Relaxed structures: PtCoNi6

In PtCoNi6, every Ni atom was replaced by Fe or Pd. Each began in the structure of PtCoNi6, and the atoms and the lattice relaxed within its symmetry.

PtCoPd6 (R-3m), held on the lattice of PtCoNi6, spin-polarized, relaxed in PBEsol:
{"group": "R-3m", "cell": {"a": 3.981, "c": 19.517}, "sites": [["Co", "3b", 0, 0, 0.5], ["Pd", "6c", 0, 0, 0.1287], ["Pd", "6c", 0, 0, 0.2516], ["Pd", "6c", 0, 0, 0.3795], ["Pt", "3a", 0, 0, 0]]}
